Relaxed structures: ScS

Films of ScS with (110) faces were cut to different thicknesses. Each has the bulk's composition, and bare surfaces. The in-plane lattice was held at the bulk's, and all atoms relaxed.

The (110) surface of ScS (Fm-3m), 5.5 Å film, relaxed in PBEsol (GPAW):
6
Lattice="3.638 0 0 0 5.1449 0 0 0 16.6436" pbc="T T F"
S 1.819 2.572 6.434
Sc 1.819 0 6.727
S 0 0 8.322
Sc 0 2.572 8.322
Sc 1.819 0 9.916
S 1.819 2.572 10.21

The (110) surface of ScS (Fm-3m), 7.3 Å film, relaxed in PBEsol (GPAW):
8
Lattice="3.638 0 0 0 5.1449 0 0 0 18.4654" pbc="T T F"
S 1.819 2.572 6.405
Sc 1.819 0 6.773
Sc 0 2.572 8.269
S 0 0 8.387
S 1.819 2.572 10.078
Sc 1.819 0 10.197
Sc 0 2.572 11.692
S 0 0 12.061
